Relaxed structures from a DFT study of Zn on Ti's site in TiO2 (I41/amd)

They can include metastable forms and reference structures, such as a clean host or a free molecule. Learned potentials proposed many of the starting structures, and made any amorphous part.

A periodic cell (O96Ti47Zn, charge +4, atomic moments summing to 1.7 μB), relaxed in r2SCAN:
144
Lattice="0 -7.5551 9.58 0 7.5551 9.58 -11.3326 -7.5551 0" pbc="T T T"
O -3.705 -2.824 0.787
O -10.498 -6.448 0.985
Ti -7.29 -4.568 1.145
O -9.359 -5.968 1.491
O -5.588 -4.736 1.538
O -1.857 -0.792 1.598
O -7.631 -4.696 3.038
O -11.33 -8.508 3.218
O -3.78 -4.707 3.172
O -3.767 -0.934 3.174
Ti -9.459 -8.545 3.647
Ti -5.599 -4.717 3.628
Ti -1.895 -0.923 3.608
Ti -9.32 -4.723 3.884
O -5.701 -6.594 3.98
O -5.694 -2.842 3.982
O -1.879 -2.824 3.986
O -1.804 0.971 4.004
O -9.497 -6.619 4.058
O -9.445 -8.538 5.631
O -5.708 -4.713 5.554
O -1.898 -4.729 5.56
O -5.623 -0.955 5.564
O -1.893 -0.938 5.581
O -1.913 2.846 5.608
O -9.324 -4.707 5.707
Ti -5.576 0.936 5.945
Ti -9.466 -10.449 6.006
Ti -5.686 -6.621 5.975
Ti -5.642 -2.811 5.988
Ti -1.891 -2.831 5.976
Ti -1.859 0.96 5.984
Ti -9.444 -6.707 6.059
Ti -9.445 -2.753 6.064
O -11.319 -6.576 6.393
O -7.558 -6.647 6.395
O -3.811 -6.587 6.357
O -3.776 -2.861 6.394
O -0.002 -2.864 6.382
O -11.324 -2.824 6.424
O -7.547 -2.773 6.428
O -3.751 0.946 6.371
O -1.92 -6.671 7.914
O -5.649 0.935 7.947
O -9.443 -10.493 7.976
O -9.439 -6.641 8.001
O -5.674 -6.586 7.959
O -1.882 -2.855 7.978
O -5.663 -2.814 7.984
O -9.444 -2.691 8.014
O -1.881 0.953 7.972
O -1.878 4.788 7.974
Ti -7.552 0.925 8.187
Ti -7.56 -10.365 8.322
Ti -7.539 -6.606 8.362
Ti -3.786 -6.616 8.376
Ti -7.519 -2.821 8.37
Ti -3.757 -2.838 8.393
Ti -0.002 -2.822 8.38
Ti -3.768 0.933 8.381
Ti -0.016 0.951 8.369
Ti -0.027 4.745 8.381
O -0.013 -0.953 8.723
O -7.545 -8.524 8.778
O -3.802 -8.498 8.776
O -0.07 -4.846 8.757
O -11.301 -4.684 8.777
O -7.585 -4.697 8.776
O -3.757 -4.727 8.798
O -3.767 -0.949 8.778
O -3.738 2.838 8.772
O -7.511 -0.844 8.911
O -0.024 6.736 8.95
O -11.181 -10.344 10.315
O -7.528 -6.619 10.349
O -3.867 -6.621 10.348
O -0.006 0.93 10.335
O -7.666 -10.393 10.381
O -7.503 -2.864 10.396
O -3.834 -2.834 10.375
O -3.751 0.945 10.354
O -0.081 4.678 10.404
O -8.152 1.042 10.559
Zn -0.25 -4.59 10.72
Ti -3.642 2.835 10.72
Ti -7.55 -8.47 10.784
Ti -3.766 -8.49 10.768
Ti -11.298 -4.813 10.771
Ti -7.546 -4.776 10.777
Ti -3.82 -4.735 10.762
Ti -7.569 -1.114 10.839
Ti -0.004 -0.984 10.752
Ti -3.791 -0.944 10.761
Ti -0.008 6.412 10.829
O -1.898 -0.979 11.149
O -5.669 -8.557 11.17
O -9.435 -8.439 11.166
O -9.444 -4.715 11.166
O -5.694 -4.743 11.213
O -9.454 -1.114 11.232
O -5.713 -0.806 11.175
O -1.855 2.8 11.183
O -2.016 -4.854 11.282
O -11.141 -12.259 12.749
O -3.792 -0.999 12.747
O -0.005 -0.939 12.729
O -7.56 -8.53 12.755
O -7.589 -4.737 12.758
O -3.842 -4.682 12.849
O -7.577 -0.934 12.799
O 0.001 2.809 12.76
Ti -9.46 -8.5 13.116
Ti -1.893 -0.96 13.134
Ti -5.664 -8.508 13.152
Ti -9.464 -4.724 13.157
Ti -5.74 -4.713 13.201
Ti -2.048 -4.72 13.186
Ti -5.665 -0.935 13.177
Ti -1.876 2.841 13.194
O -9.451 -6.624 13.537
O -1.786 -2.86 13.55
O -1.922 0.932 13.538
O -9.525 -10.408 13.573
O -5.683 -6.619 13.566
O -9.46 -2.853 13.598
O -5.728 -2.823 13.58
O -9.434 -8.506 15.128
O -9.418 -4.751 15.148
O -1.92 -0.962 15.119
O -5.682 -4.725 15.169
O -5.654 -0.939 15.156
Ti -9.44 -6.623 15.492
Ti -1.98 0.919 15.504
Ti -5.649 -2.834 15.558
Ti -1.893 -2.836 15.562
O -7.533 -6.654 15.911
O -0.018 0.933 15.881
O -7.553 -2.833 15.981
O -3.775 -2.833 15.966
O -9.438 -6.637 17.46
O -5.667 -2.863 17.565
Ti -0.017 0.97 17.744
Ti -3.785 -2.817 17.96
O -7.479 -4.808 18.41

A periodic cell (O96Ti47Zn, charge +1, atomic moments summing to 0.9 μB), relaxed in r2SCAN:
144
Lattice="0 -7.5551 9.58 0 7.5551 9.58 -11.3326 -7.5551 0" pbc="T T T"
O -3.73 -2.817 0.807
Ti -7.618 -4.722 1.236
O -5.672 -4.702 1.611
O -1.848 -0.8 1.609
O -7.535 -4.722 3.225
O -3.784 -4.726 3.192
O -3.773 -0.966 3.177
O -0.006 -0.997 3.244
Ti -9.429 -8.501 3.632
Ti -9.452 -4.758 3.64
Ti -5.684 -4.726 3.595
Ti -5.67 -0.962 3.593
Ti -1.915 -0.935 3.629
O -9.403 -6.631 4.042
O -5.671 -6.627 3.998
O -5.652 -2.839 4.012
O -1.908 -2.842 3.984
O -1.939 0.928 4.043
O -9.446 -8.517 5.599
O -9.402 -4.726 5.648
O -5.689 -4.731 5.59
O -1.878 -4.746 5.57
O -5.667 -0.958 5.583
O -1.899 -0.958 5.601
O -1.944 2.833 5.649
Ti -9.438 -10.427 5.97
Ti -9.427 -6.624 6.01
Ti -5.699 -6.621 5.97
Ti -9.419 -2.851 5.989
Ti -1.901 -2.855 5.966
Ti -5.664 -2.847 5.994
Ti -5.645 0.932 5.971
Ti -1.915 0.944 6.009
O -0.006 -2.826 6.335
O -7.555 -6.644 6.412
O -3.811 -6.608 6.373
O -3.781 -2.86 6.397
O -7.553 -2.833 6.42
O -3.788 0.912 6.411
O -0.005 0.974 6.382
O -0.005 4.759 6.419
O -1.886 -6.664 7.9
O -9.466 -10.408 7.955
O -9.442 -6.564 7.989
O -5.666 -6.601 7.983
O -9.457 -2.788 7.998
O -5.662 -2.835 7.995
O -1.877 -2.846 7.958
O -5.677 0.954 7.982
O -1.901 0.994 7.989
O -1.886 4.766 7.994
Ti -0.006 -2.582 8.3
Ti -0.007 1.051 8.319
Ti -7.564 -10.399 8.39
Ti -7.553 -6.603 8.407
Ti -3.801 -6.596 8.385
O -0.006 -4.804 8.387
Ti -7.551 -2.821 8.401
Ti -3.778 -2.845 8.389
Ti -7.544 0.961 8.385
Ti -3.793 0.952 8.405
Ti -0.002 4.704 8.355
O -0.002 -0.823 8.683
O -7.58 -8.5 8.785
O -3.78 -8.491 8.793
O -7.552 -4.71 8.799
O -3.72 -4.728 8.787
O -7.56 -0.934 8.792
O -3.763 -0.946 8.783
O -3.792 2.844 8.798
O -0.002 2.882 8.806
O -0.005 6.636 8.951
O -0.016 -5.496 9.528
O -0.001 -2.716 10.182
O -0.011 0.942 10.341
O -7.575 -10.391 10.369
O -7.545 -6.61 10.377
O -3.81 -6.603 10.362
O -7.615 -2.816 10.388
O -3.781 -2.838 10.368
O -3.8 0.944 10.377
O -7.539 0.953 10.362
O -0.009 4.651 10.452
Ti -7.547 -8.506 10.768
Ti -3.774 -8.481 10.776
Ti -7.531 -4.714 10.784
Ti -3.734 -4.722 10.812
Ti -3.799 -0.951 10.765
Ti -7.571 -0.924 10.775
Ti -0.01 -0.925 10.785
Ti -0.008 2.732 10.846
Ti -3.816 2.84 10.785
Ti -0.005 6.363 10.89
O -9.447 -8.492 11.173
O -5.659 -8.507 11.176
O -9.449 -4.749 11.186
O -5.675 -4.702 11.193
Zn -0.011 -4.293 11.17
O -5.687 -0.949 11.176
O -1.899 -0.947 11.167
O -9.496 -0.805 11.188
O -1.898 2.808 11.186
O -9.419 -12.328 11.282
O -1.934 -4.758 11.284
O -3.795 -0.977 12.75
O -0.008 -0.981 12.738
O -7.549 -8.535 12.752
O -7.562 -4.726 12.772
O -3.814 -4.731 12.808
O -7.572 -0.966 12.757
O -0.007 2.791 12.78
Ti -9.432 -8.541 13.148
O -0.008 -4.746 13.073
Ti -9.43 -4.73 13.154
Ti -5.67 -4.727 13.178
Ti -1.91 -4.745 13.222
Ti -5.676 -0.962 13.172
Ti -1.916 -0.98 13.154
Ti -1.92 2.828 13.155
O -9.411 -6.635 13.535
O -1.933 0.922 13.533
O -9.437 -10.403 13.59
O -5.677 -6.628 13.579
O -9.437 -2.846 13.562
O -5.689 -2.839 13.591
O -1.912 -2.847 13.59
O -9.383 -8.522 15.135
O -9.465 -4.746 15.149
O -1.958 -0.965 15.133
O -5.657 -4.731 15.17
O -5.677 -0.957 15.161
Ti -9.354 -6.643 15.481
Ti -1.989 0.926 15.486
Ti -5.677 -2.845 15.572
Ti -1.921 -2.839 15.576
O -0.004 0.775 15.778
O -7.534 -6.606 15.955
O -7.562 -2.855 15.975
O -3.792 -2.831 15.999
O -9.456 -6.662 17.485
O -5.681 -2.833 17.575
Ti -0.003 0.688 17.611
Ti -3.791 -2.823 17.98
O -7.616 -4.726 18.367

A periodic cell (O96Ti47Zn, charge +3, atomic moments summing to 0.9 μB), relaxed in r2SCAN:
144
Lattice="0 -7.5551 9.58 0 7.5551 9.58 -11.3326 -7.5551 0" pbc="T T T"
O -3.713 -2.831 0.791
O -10.51 -6.484 0.933
Ti -7.326 -4.577 1.156
O -9.362 -6.016 1.479
O -5.617 -4.751 1.54
O -1.859 -0.803 1.6
O -7.709 -4.697 3
O -11.328 -8.485 3.224
O -3.808 -4.709 3.177
O -3.772 -0.963 3.17
Ti -5.653 -4.72 3.614
Ti -1.897 -0.925 3.609
Ti -9.449 -8.53 3.659
Ti -9.504 -4.725 3.814
O -5.736 -6.596 3.977
O -5.731 -2.847 3.976
O -1.881 -2.83 3.983
O -1.871 0.956 4.011
O -9.395 -6.646 4.079
O -5.716 -4.716 5.546
O -9.46 -8.544 5.64
O -1.909 -4.731 5.56
O -5.639 -0.958 5.563
O -1.902 -0.947 5.583
O -1.845 2.84 5.59
O -9.496 -4.714 5.67
Ti -5.588 0.937 5.945
Ti -9.475 -10.442 6.003
Ti -9.453 -6.686 6.035
Ti -5.698 -6.621 5.976
Ti -9.447 -2.768 6.029
Ti -5.654 -2.817 5.987
Ti -1.898 -2.834 5.976
Ti -1.873 0.959 5.98
O -7.571 -6.614 6.4
O -3.82 -6.584 6.356
O -3.789 -2.867 6.387
O -0.013 -2.874 6.382
O -7.564 -2.812 6.427
O -0.001 0.921 6.398
O -3.759 0.954 6.376
O -0.002 4.775 6.432
O -1.927 -6.673 7.92
O -9.452 -10.481 7.976
O -9.448 -6.624 8.005
O -5.683 -6.599 7.957
O -1.894 -2.853 7.976
O -5.674 -2.812 7.975
O -9.449 -2.717 8.022
O -5.659 0.93 7.951
O -1.892 0.969 7.976
O -1.887 4.762 7.979
Ti -7.562 0.926 8.193
Ti -7.566 -10.37 8.323
Ti -7.558 -6.603 8.365
Ti -3.797 -6.615 8.379
Ti -7.544 -2.832 8.372
Ti -3.775 -2.844 8.391
Ti -0.013 -2.814 8.381
Ti -3.773 0.935 8.385
Ti -0.019 0.951 8.368
Ti -0.026 4.741 8.377
O -0.024 -0.951 8.729
O -7.557 -8.52 8.774
O -3.802 -8.504 8.776
O -0.079 -4.844 8.759
O -11.312 -4.689 8.784
O -7.577 -4.703 8.786
O -3.766 -4.729 8.789
O -3.77 -0.949 8.778
O -3.766 2.834 8.782
O -7.518 -0.858 8.903
O -0.037 6.722 8.946
O -11.186 -10.346 10.307
O -3.866 -6.626 10.347
O -0.005 0.926 10.344
O -7.666 -10.389 10.37
O -7.531 -6.62 10.355
O -7.502 -2.873 10.398
O -3.837 -2.834 10.373
O -3.754 0.943 10.36
O -0.078 4.675 10.415
O -8.143 1.014 10.53
Zn -0.186 -4.614 10.733
Ti -3.662 2.832 10.739
Ti -11.33 -8.545 10.765
Ti -7.553 -8.472 10.781
Ti -3.768 -8.494 10.766
Ti -11.299 -4.817 10.785
Ti -7.535 -4.781 10.801
Ti -3.793 -4.736 10.775
Ti -7.569 -1.121 10.835
Ti -3.788 -0.947 10.761
Ti -0.004 6.409 10.836
O -5.67 -8.562 11.165
O -9.435 -8.451 11.177
O -1.992 -4.857 11.232
O -9.441 -4.72 11.172
O -5.681 -4.748 11.211
O -9.453 -1.126 11.234
O -1.896 -0.982 11.157
O -5.712 -0.811 11.17
O -1.868 2.796 11.188
O -11.192 -12.275 12.704
O -3.795 -0.974 12.745
O -0.001 -0.965 12.742
O -7.551 -8.482 12.75
O -7.566 -4.737 12.768
O -3.786 -4.686 12.821
O -7.568 -0.976 12.793
O -0.001 2.807 12.763
Ti -9.445 -8.515 13.139
Ti -5.664 -8.51 13.149
Ti -1.901 -4.727 13.143
Ti -1.892 -0.966 13.142
Ti -9.444 -4.721 13.16
Ti -5.664 -4.714 13.184
Ti -5.665 -0.939 13.174
Ti -1.886 2.837 13.192
O -9.447 -6.621 13.542
O -1.922 0.932 13.541
O -9.4 -10.375 13.621
O -5.649 -6.62 13.566
O -9.459 -2.854 13.6
O -5.695 -2.827 13.579
O -1.846 -2.849 13.562
O -1.924 -0.956 15.128
O -9.46 -8.49 15.152
O -9.429 -4.747 15.151
O -5.677 -4.727 15.166
O -5.665 -0.939 15.156
Ti -9.449 -6.617 15.491
Ti -1.985 0.92 15.51
Ti -5.655 -2.842 15.558
Ti -1.898 -2.843 15.554
O -7.538 -6.644 15.913
O -0.026 0.945 15.891
O -7.558 -2.842 15.977
O -3.777 -2.848 15.968
O -9.445 -6.644 17.461
O -5.674 -2.857 17.561
Ti -0.02 0.963 17.753
Ti -3.785 -2.826 17.96
O -7.506 -4.805 18.398

A periodic cell (O48Ti23Zn, charge +3, atomic moments summing to 0.9 μB), relaxed in r2SCAN:
72
Lattice="0 0 9.58 -7.5551 7.5551 0 -9.4438 -1.8888 4.79" pbc="T T T"
Ti -3.884 2.888 1.186
Ti -7.534 6.478 1.206
O -5.693 2.807 1.608
O -9.417 6.546 1.667
O -7.601 2.897 3.168
O -3.865 2.898 3.213
O -7.548 6.564 3.185
O -11.29 6.683 3.246
Ti -9.516 3.109 3.341
Ti -5.627 -0.928 3.622
Ti -5.761 2.845 3.645
Ti -9.404 6.733 3.601
O -1.735 1.033 4.015
O -13.239 4.736 4.031
O -5.686 4.735 4.014
O -5.701 0.959 4.055
O -9.471 4.738 4.173
O -9.409 1.628 4.692
O -9.389 -1.15 5.428
O -5.618 -0.918 5.615
O -13.161 2.844 5.633
O -5.638 2.841 5.593
O -9.435 6.74 5.655
Ti -5.554 0.956 6.022
Ti -1.811 1.114 6.02
Ti -5.712 4.723 5.991
Ti -13.22 4.755 6.008
Ti -9.479 5.016 6.088
Zn -9.089 0.423 6.297
O -3.691 1.024 6.445
O -7.622 4.578 6.361
O -15.098 4.671 6.412
O -11.319 4.703 6.411
O -11.341 0.635 6.47
O -7.379 1.004 6.654
O -10.399 1.645 7.057
O -1.765 1.086 7.999
O -9.477 4.645 8.001
O -5.704 4.647 7.981
O -13.227 4.879 7.995
O -5.447 0.874 8.122
Ti -7.583 4.536 8.346
Ti -15.1 4.723 8.395
Ti -11.359 4.789 8.419
Ti -7.166 0.886 8.511
Ti -11.56 1.037 8.459
Ti -3.566 0.976 8.469
O -7.625 6.433 8.681
O -7.688 -0.91 8.79
O -7.688 2.7 8.801
O -3.763 2.87 8.828
O -11.143 6.651 8.836
O -11.527 2.924 8.868
O -7.472 4.647 10.317
O -11.282 1.04 10.392
O -3.672 0.989 10.427
O -15.093 4.72 10.382
O -11.419 4.803 10.41
O -7.511 0.923 10.472
Ti -7.527 -0.969 10.813
Ti -7.57 2.789 10.783
Ti -11.451 2.957 10.775
Ti -11.309 6.667 10.824
O -9.484 3.037 11.076
O -9.396 -0.976 11.167
O -5.63 -0.889 11.219
O -13.272 2.856 11.226
O -7.524 -0.985 12.788
O -11.361 2.89 12.776
Ti -9.369 -1.258 13.133
O -9.382 0.982 13.114
Ti -13.271 2.859 13.2

A periodic cell (O48Ti23Zn), relaxed in r2SCAN:
72
Lattice="0 0 9.58 -7.5551 7.5551 0 -9.4438 -1.8888 4.79" pbc="T T T"
Ti -3.728 2.822 1.229
Ti -7.555 6.374 1.424
O -5.673 2.829 1.628
O -9.438 6.626 1.657
O -7.563 2.858 3.185
O -3.797 2.861 3.213
O -11.363 6.63 3.206
O -7.551 6.592 3.282
Ti -5.697 -0.968 3.603
Ti -5.642 2.801 3.604
Ti -9.454 2.92 3.62
Ti -9.504 6.664 3.637
O -5.714 0.927 4.006
O -9.453 0.995 3.961
O -1.958 0.972 3.999
O -13.236 4.716 4.025
O -5.658 4.693 4.049
O -9.462 4.782 3.983
O -9.257 -1.45 5.187
O -5.69 -0.98 5.586
O -13.151 2.827 5.604
O -5.72 2.812 5.618
O -9.421 2.968 5.552
O -9.447 6.653 5.595
Ti -5.771 0.913 6
Ti -2 0.98 5.965
Zn -9.474 1.076 6.003
Ti -13.196 4.703 6.017
Ti -5.662 4.683 6.024
Ti -9.431 4.755 6.01
O -11.357 0.842 6.437
O -7.585 0.782 6.42
O -3.832 0.912 6.386
O -11.317 4.751 6.436
O -7.54 4.756 6.442
O -15.086 4.569 6.469
O -1.93 1.04 7.93
O -5.687 0.947 7.98
O -13.189 4.729 8.019
O -9.4 4.811 8.021
O -5.68 4.771 8.036
O -9.454 0.931 8.163
Ti -7.613 0.838 8.361
Ti -11.297 0.975 8.386
Ti -3.83 0.958 8.375
Ti -7.533 4.54 8.402
Ti -15.037 4.662 8.427
Ti -11.288 4.746 8.418
O -7.546 2.786 8.746
O -7.526 -0.999 8.788
O -3.808 2.84 8.802
O -11.316 2.865 8.797
O -11.319 6.632 8.803
O -7.697 6.888 8.979
O -7.505 0.916 10.375
O -3.808 0.941 10.376
O -11.406 0.975 10.389
O -15.099 4.697 10.405
O -11.308 4.737 10.393
O -7.575 4.652 10.355
Ti -7.52 -0.993 10.774
Ti -7.544 2.725 10.84
Ti -11.325 2.84 10.791
Ti -11.33 6.631 10.787
O -9.46 -0.871 11.068
O -5.65 -0.978 11.178
O -13.233 2.83 11.22
O -9.448 2.807 11.179
O -7.564 -0.955 12.707
O -11.336 2.869 12.779
Ti -9.489 -0.69 12.939
Ti -13.21 2.824 13.2

A periodic cell (O48Ti23Zn, charge +4, net moment 2 μB), relaxed in HSE06:
72
Lattice="0 0 9.58 -7.5551 7.5551 0 -9.4438 -1.8888 4.79" pbc="T T T"
Ti -3.85 2.753 1.191
Ti -7.522 6.395 1.216
O -9.392 6.764 1.554
O -5.72 2.896 1.67
O -11.29 6.659 3.121
O -7.622 2.785 3.195
O -7.541 6.634 3.17
O -3.888 2.831 3.282
Ti -5.637 -0.959 3.412
Ti -9.507 2.936 3.624
Ti -5.779 2.879 3.583
Ti -9.417 6.672 3.571
O -9.45 4.785 3.925
O -9.496 0.855 3.986
O -1.788 1.024 3.979
O -5.633 0.873 4.066
O -5.74 4.702 4.056
O -13.177 4.833 4.134
O -9.429 2.987 5.516
O -9.423 6.672 5.505
O -13.176 2.785 5.589
O -5.791 2.85 5.633
O -8.569 -0.754 5.795
O -6.309 -0.817 5.794
Ti -1.804 0.992 5.895
Ti -5.398 1.126 5.924
Zn -9.778 1.159 5.919
Ti -13.227 4.508 6.027
Ti -9.482 4.793 5.968
Ti -5.688 4.763 6.046
O -7.473 -0.294 6.269
O -3.71 0.929 6.317
O -15.106 4.531 6.438
O -7.571 4.825 6.446
O -11.373 4.853 6.392
O -11.517 0.819 6.512
O -5.735 0.99 7.808
O -1.901 0.926 7.925
O -9.244 1.025 7.931
O -9.463 4.773 7.947
O -13.238 4.685 7.993
O -5.692 4.78 8.009
Ti -7.613 4.778 8.347
Ti -3.697 0.931 8.377
Ti -11.56 0.994 8.395
Ti -15.119 4.678 8.388
Ti -11.353 4.743 8.371
Ti -7.4 0.981 8.615
O -7.569 -0.943 8.813
O -11.301 2.841 8.775
O -7.621 2.846 8.791
O -3.808 2.844 8.789
O -11.347 6.631 8.763
O -7.568 6.741 8.95
O -3.877 0.935 10.295
O -11.285 4.739 10.344
O -11.416 0.981 10.381
O -7.404 0.956 10.426
O -15.115 4.714 10.377
O -7.641 4.676 10.386
Ti -7.499 -1.03 10.75
Ti -11.219 6.584 10.741
Ti -11.334 2.841 10.768
Ti -7.631 2.816 10.838
O -9.414 -0.851 11.139
O -5.631 -1.006 11.153
O -9.475 2.793 11.183
O -13.252 2.864 11.223
O -7.524 -0.972 12.683
O -11.356 2.867 12.761
Ti -9.415 -0.845 13.004
Ti -13.226 2.819 13.149

A periodic cell (O48Ti23Zn, charge +3, net moment 1 μB), relaxed in HSE06:
72
Lattice="0 0 9.58 -7.5551 7.5551 0 -9.4438 -1.8888 4.79" pbc="T T T"
Ti -3.822 2.752 1.212
Ti -7.529 6.407 1.23
O -9.401 6.776 1.563
O -5.71 2.854 1.661
O -11.308 6.643 3.12
O -7.594 2.783 3.199
O -3.825 2.838 3.243
O -7.543 6.657 3.182
Ti -5.664 -0.94 3.422
Ti -9.469 2.935 3.619
Ti -5.7 2.878 3.571
Ti -9.428 6.668 3.575
O -9.442 4.784 3.927
O -9.495 0.843 3.993
O -1.84 1.004 3.994
O -5.638 0.876 4.064
O -5.711 4.707 4.051
O -13.172 4.836 4.14
O -9.408 2.987 5.513
O -9.437 6.664 5.516
O -13.179 2.783 5.588
O -5.775 2.864 5.611
O -8.554 -0.782 5.745
O -6.297 -0.834 5.78
Ti -1.832 0.987 5.914
Ti -5.432 1.135 5.956
Zn -9.699 1.152 5.951
Ti -13.225 4.508 6.028
Ti -9.468 4.784 5.983
Ti -5.686 4.769 6.05
O -7.472 -0.341 6.263
O -3.736 0.937 6.338
O -15.104 4.535 6.444
O -11.366 4.844 6.394
O -11.484 0.815 6.469
O -7.565 4.811 6.458
O -5.846 1.008 7.758
O -1.932 0.935 7.937
O -9.297 0.996 7.9
O -13.226 4.676 7.989
O -9.457 4.78 7.957
O -5.678 4.825 8.01
Ti -3.741 0.945 8.379
Ti -11.38 0.987 8.355
Ti -15.107 4.692 8.396
Ti -11.344 4.748 8.376
Ti -7.586 4.748 8.369
Ti -7.63 0.99 8.549
O -7.502 -0.965 8.827
O -11.308 2.849 8.786
O -3.836 2.847 8.775
O -7.534 2.903 8.836
O -11.381 6.639 8.76
O -7.58 6.753 8.967
O -3.876 0.94 10.297
O -7.589 0.949 10.396
O -11.354 0.975 10.366
O -15.12 4.71 10.386
O -11.294 4.75 10.35
O -7.643 4.695 10.425
Ti -7.506 -1.009 10.731
Ti -11.229 6.592 10.745
Ti -11.319 2.831 10.769
Ti -7.607 2.802 10.832
O -9.436 -0.907 11.148
O -5.645 -0.956 11.154
O -13.237 2.849 11.218
O -9.468 2.834 11.193
O -7.536 -0.973 12.687
O -11.348 2.856 12.767
Ti -9.427 -0.858 13.007
Ti -13.21 2.814 13.144

A periodic cell (O48Ti23Zn, charge +1, net moment 1 μB), relaxed in HSE06:
72
Lattice="0 0 9.58 -7.5551 7.5551 0 -9.4438 -1.8888 4.79" pbc="T T T"
Ti -3.748 2.833 1.254
Ti -7.534 6.297 1.286
O -9.378 6.738 1.587
O -5.686 2.785 1.66
O -7.592 2.779 3.199
O -11.314 6.637 3.158
O -7.538 6.6 3.204
O -3.833 2.821 3.253
Ti -9.451 3.116 3.544
Ti -5.632 -0.958 3.611
Ti -5.673 2.789 3.621
Ti -9.439 6.75 3.57
O -9.427 4.854 3.904
O -5.715 0.906 4.036
O -1.937 0.99 4.025
O -13.186 4.712 4.022
O -5.701 4.687 4.025
O -9.456 0.145 4.741
O -9.431 3.002 5.411
O -9.506 6.631 5.538
O -5.654 -0.966 5.582
O -13.271 2.831 5.594
O -5.706 2.81 5.609
Ti -5.738 0.912 6.037
Ti -2.006 0.978 5.991
Ti -13.214 4.711 5.991
Ti -5.64 4.669 6.004
Ti -9.459 4.8 6.006
O -3.802 0.951 6.42
Zn -9.462 1.395 6.363
O -11.331 4.727 6.419
O -15.14 4.761 6.397
O -7.514 0.876 6.515
O -11.414 0.974 6.526
O -7.55 4.763 6.451
O -1.865 0.873 7.927
O -5.632 0.942 8.03
O -13.221 4.682 7.961
O -9.437 4.702 7.965
O -5.671 4.692 8.002
O -9.449 0.953 8.273
Ti -7.585 0.867 8.41
Ti -11.361 0.99 8.432
Ti -3.809 0.962 8.41
Ti -7.538 4.598 8.369
Ti -15.086 4.667 8.398
Ti -11.337 4.734 8.404
O -7.486 -0.997 8.809
O -7.524 2.803 8.83
O -3.708 2.832 8.825
O -11.371 2.856 8.838
O -11.323 6.605 8.805
O -7.541 6.588 8.951
O -7.536 0.865 10.423
O -3.786 0.945 10.373
O -11.367 0.95 10.439
O -7.567 4.607 10.448
O -15.04 4.667 10.355
O -11.288 4.739 10.383
Ti -7.439 -1.033 10.75
Ti -7.537 2.659 10.842
Ti -11.324 2.839 10.803
Ti -11.289 6.623 10.766
O -9.429 -1.123 11.046
O -5.622 -0.968 11.193
O -13.226 2.821 11.229
O -9.451 2.823 11.17
O -7.543 -1.044 12.719
Ti -9.431 -1.244 12.842
O -11.322 2.857 12.777
O -9.447 0.825 13.212
Ti -13.215 2.816 13.202

A periodic cell (O48Ti23Zn), relaxed in HSE06:
72
Lattice="0 0 9.58 -7.5551 7.5551 0 -9.4438 -1.8888 4.79" pbc="T T T"
Ti -3.687 2.863 1.224
Ti -7.562 6.571 1.212
O -5.628 2.862 1.614
O -9.457 6.606 1.651
O -7.521 2.731 3.132
O -3.774 2.836 3.194
O -11.31 6.589 3.233
O -7.593 6.554 3.214
Ti -9.401 2.563 3.369
Ti -5.672 -0.934 3.62
Ti -5.622 2.818 3.592
Ti -9.461 6.84 3.591
O -9.43 0.886 3.95
O -5.638 0.936 4.029
O -1.892 1.007 3.965
O -13.196 4.728 4.033
O -5.682 4.704 4.025
O -9.311 4.425 4.199
O -9.622 3.358 5.18
O -9.459 -1.109 5.525
O -9.437 6.687 5.54
O -5.728 -0.941 5.592
O -5.655 2.838 5.582
O -13.206 2.868 5.579
Zn -9.418 0.78 6.008
Ti -5.713 0.955 6.028
Ti -13.246 4.74 6.013
Ti -5.67 4.703 5.995
Ti -1.9 1.064 6.061
Ti -9.446 4.971 6.195
O -3.764 0.964 6.435
O -11.334 1.081 6.443
O -15.121 4.695 6.444
O -7.508 1.018 6.46
O -7.562 4.723 6.452
O -11.357 4.871 6.478
O -5.632 0.917 8.002
O -1.871 0.918 7.966
O -13.247 4.713 8.007
O -9.449 4.746 8.036
O -5.638 4.692 7.986
O -9.435 0.958 8.163
Ti -7.593 0.914 8.388
Ti -3.802 0.977 8.399
Ti -11.273 1.069 8.359
Ti -15.151 4.703 8.415
Ti -7.494 4.661 8.415
Ti -11.408 4.783 8.424
O -7.564 -0.975 8.809
O -7.493 2.802 8.801
O -3.73 2.848 8.815
O -11.352 2.89 8.802
O -7.528 6.534 8.77
O -11.333 6.636 8.849
O -7.489 0.914 10.381
O -11.38 0.973 10.372
O -3.737 0.966 10.4
O -15.127 4.707 10.379
O -11.35 4.747 10.395
O -7.557 4.677 10.365
Ti -7.555 -0.95 10.789
Ti -7.449 2.798 10.761
Ti -11.374 2.887 10.781
Ti -11.334 6.65 10.812
O -9.435 2.76 11.1
O -9.433 -0.925 11.184
O -5.648 -0.933 11.233
O -13.241 2.865 11.191
O -11.334 2.824 12.698
O -7.546 -0.991 12.766
Ti -9.424 -1.054 13.191
Ti -13.198 2.853 13.19
